Relaxed structures: AgIn4AuSn4

Biaxial strain was applied to AgIn4AuSn4 in the (010) plane. Positive strain is tensile. Indices refer to the conventional cell of the ordered crystal (C2). The atoms and the rest of the lattice relaxed, so that the only stress is the imposed one.

AgIn4AuSn4 (C2), relaxed in PBEsol (VASP):
{"group": "C2", "cell": {"a": 6.429, "b": 11.994, "c": 6.363, "beta": 90.16}, "sites": [["Ag", "2a", 0, 0.0063, 0], ["Au", "2b", 0, 0.507, 0.5], ["In", "4c", 0.1729, 0.1403, 0.677], ["In", "4c", 0.1732, 0.6406, 0.8233], ["Sn", "4c", 0.1675, 0.3768, 0.1669], ["Sn", "4c", 0.1683, 0.8758, 0.3344]]}

AgIn4AuSn4 (C2), +0.8% biaxial strain in the (010) plane, relaxed in PBEsol (VASP):
{"group": "C2", "cell": {"a": 6.476, "b": 11.888, "c": 6.414, "beta": 90.16}, "sites": [["Ag", "2a", 0, 0.006, 0], ["Au", "2b", 0, 0.5068, 0.5], ["In", "4c", 0.1719, 0.6399, 0.8243], ["In", "4c", 0.1719, 0.1395, 0.676], ["Sn", "4c", 0.1661, 0.3777, 0.166], ["Sn", "4c", 0.1672, 0.8768, 0.3354]]}

AgIn4AuSn4 (C2), +1.6% biaxial strain in the (010) plane, relaxed in PBEsol (VASP):
{"group": "C2", "cell": {"a": 6.527, "b": 11.719, "c": 6.465, "beta": 90.16}, "sites": [["Ag", "2a", 0, 0.0059, 0], ["Au", "2b", 0, 0.5065, 0.5], ["In", "4c", 0.1685, 0.6388, 0.8267], ["In", "4c", 0.1694, 0.1386, 0.6737], ["Sn", "4c", 0.1646, 0.3785, 0.1652], ["Sn", "4c", 0.1659, 0.8781, 0.3363]]}

AgIn4AuSn4 (C2), +2.4% biaxial strain in the (010) plane, relaxed in PBEsol (VASP):
{"group": "C2", "cell": {"a": 6.579, "b": 11.463, "c": 6.516, "beta": 90.16}, "sites": [["Ag", "2a", 0, 0.006, 0], ["Au", "2b", 0, 0.5059, 0.5], ["In", "4c", 0.1629, 0.6376, 0.83], ["In", "4c", 0.165, 0.1374, 0.6698], ["Sn", "4c", 0.1626, 0.3797, 0.1646], ["Sn", "4c", 0.1634, 0.8795, 0.3365]]}

AgIn4AuSn4 (C2), +2.4% biaxial strain in the (010) plane, other dimensions held, relaxed in PBEsol (VASP):
{"group": "C2", "cell": {"a": 6.579, "b": 12.004, "c": 6.516, "beta": 90.16}, "sites": [["Ag", "2a", 0, 0.0052, 0], ["Au", "2b", 0, 0.5061, 0.5], ["In", "4c", 0.1738, 0.6388, 0.8224], ["In", "4c", 0.1746, 0.1383, 0.6773], ["Sn", "4c", 0.166, 0.3792, 0.1651], ["Sn", "4c", 0.168, 0.8782, 0.3372]]}
